Relaxed structures: RuMn3S6

One point defect at a time was put into RuMn3S6: Mn vacancy (site 1 of 2); Mn vacancy (site 2 of 2); H interstitial. The perfect cell has 30 atoms. Its lattice was held, and the atoms relaxed.

RuMn3S6 (R-3), spin-polarized, not the ground state, relaxed in PBEsol:
{"group": "R-3", "cell": {"a": 5.667, "c": 16.241}, "sites": [["Mn", "3a", 0, 0, 0], ["Mn", "6c", 0, 0, 0.3276], ["Ru", "3b", 0, 0, 0.5], ["S", "18f", 0.0023, 0.6714, 0.0811]]}

A neutral Mn vacancy (site 1 of 2) in RuMn3S6 (R-3), 30-atom cell, spin-polarized, not the ground state, relaxed in PBEsol:
{"group": "P-3", "cell": {"a": 5.667, "c": 16.241}, "sites": [["Mn", "2c", 0, 0, 0.3265], ["Mn", "2d", "1/3", "2/3", 0.002], ["Mn", "2d", "1/3", "2/3", 0.3317], ["Mn", "2d", "1/3", "2/3", 0.6632], ["Ru", "1b", 0, 0, 0.5], ["Ru", "2d", "1/3", "2/3", 0.8417], ["S", "6g", 0.0013, 0.6635, 0.7494], ["S", "6g", 0.0051, 0.6694, 0.4133], ["S", "6g", 0.0083, 0.3263, 0.9232]]}

A neutral Mn vacancy (site 1 of 2) in RuMn3S6 (R-3), 30-atom cell, spin-polarized, not the ground state, relaxed in r2SCAN (doubtful):
{"group": "P-3", "cell": {"a": 6.044, "c": 16.335}, "sites": [["Mn", "2c", 0, 0, 0.3233], ["Mn", "2d", "1/3", "2/3", 0.0102], ["Mn", "2d", "1/3", "2/3", 0.3309], ["Mn", "2d", "1/3", "2/3", 0.6608], ["Ru", "1b", 0, 0, 0.5], ["Ru", "2d", "1/3", "2/3", 0.8394], ["S", "6g", 0.0019, 0.682, 0.4138], ["S", "6g", 0.0116, 0.668, 0.7506], ["S", "6g", 0.0239, 0.3487, 0.9228]]}

A neutral Mn vacancy (site 2 of 2) in RuMn3S6 (R-3), 30-atom cell, spin-polarized, not the ground state, relaxed in PBEsol:
29
Lattice="-5.6672 0 0 2.8336 -4.9079 0 0 0 16.2413" pbc="T T T"
Mn 0 -3.272 0.051
S -3.748 -3.267 1.293
S -0.964 -1.613 1.293
S -3.788 -0.029 1.293
Ru -2.834 -1.636 2.732
S -1.875 -3.244 4.159
S -4.706 -1.662 4.159
S -1.92 -0.002 4.159
Mn 0 0 5.417
Mn 0 -3.272 5.491
Mn -2.834 -1.636 5.589
S -0.956 -4.883 6.81
S 1.873 -3.294 6.81
S -0.917 -1.639 6.81
Ru 0 0 8.328
S -1.868 -3.187 9.464
S -4.66 -1.697 9.464
S -1.973 -0.024 9.464
Mn 0 -3.272 10.755
Mn -2.834 -1.636 10.831
S -0.999 -4.883 12.033
S 1.895 -3.332 12.033
S -0.895 -1.601 12.033
Ru 0 -3.272 13.361
S 0.958 -4.871 14.886
S -1.864 -3.302 14.886
S 0.906 -1.642 14.886
Mn -2.834 -1.636 16.113
Mn 0 0 16.215

A neutral H interstitial in RuMn3S6 (R-3), 30-atom cell, spin-polarized, not the ground state, relaxed in PBEsol:
31
Lattice="-5.6672 0 0 2.8336 -4.9079 0 0 0 16.2413" pbc="T T T"
Mn -0.07 -0.025 0.01
Mn -0.011 -3.274 0.109
S 1.866 -3.294 1.322
S -1.004 -1.621 1.336
S -3.855 -0.02 1.319
Ru -2.914 -1.651 2.718
S -1.98 -3.28 4.115
S 0.834 -1.682 4.097
S -2.022 -0.008 4.123
Mn -0.11 -0.027 5.334
Mn -0.127 -3.292 5.429
Mn -2.96 -1.658 5.522
S 1.738 -3.317 6.724
S -1.055 -1.664 6.748
S -3.901 -0.004 6.761
Ru -0.159 -0.007 8.146
S -2.062 -3.197 9.386
S 0.833 -4.872 9.611
S 0.819 -1.639 9.565
Mn -0.354 -3.223 10.694
Mn -2.904 -1.674 10.798
Mn 2.759 -4.868 10.901
S -3.835 -0.008 12.115
S -3.743 -3.233 12.233
S -1.048 -1.599 12.157
H -2.836 -3.224 13.326
Ru -0.044 -3.267 13.452
S 0.903 -4.888 14.914
S 0.863 -1.64 14.923
S -1.898 -3.3 14.99
Mn -2.893 -1.618 16.156

A neutral H interstitial in RuMn3S6 (R-3), 30-atom cell, spin-polarized, not the ground state, relaxed in r2SCAN (doubtful):
31
Lattice="-6.0438 0 0 3.0219 -5.2341 0 0 0 16.335" pbc="T T T"
Mn -0.078 -0.015 0.027
Mn -0.037 -3.497 0.194
S 2 -3.467 1.391
S -1.144 -1.733 1.392
S -4.089 -0.069 1.378
Ru -3.112 -1.754 2.748
S -2.132 -3.453 4.097
S 0.954 -1.783 4.095
S -2.17 -0.049 4.105
Mn -0.118 -0.025 5.304
Mn -0.132 -3.508 5.442
Mn -3.147 -1.764 5.585
S 1.882 -3.577 6.776
S -1.098 -1.73 6.799
S -4.223 0 6.793
Ru -0.153 -0.014 8.126
S -2.254 -3.51 9.45
S 0.87 -1.699 9.528
S 0.982 -5.194 9.595
Mn -0.266 -3.448 10.666
Mn -3.112 -1.716 10.848
Mn -0.057 -0.004 11.011
S -1.029 -5.161 12.214
S -1.062 -1.801 12.237
S -4.044 -3.457 12.383
H -3.145 -3.408 13.453
Ru -0.048 -3.481 13.564
S 0.914 -5.149 15.006
S -1.982 -3.513 15.021
S 0.879 -1.813 15.02
Mn -3.09 -1.741 16.222
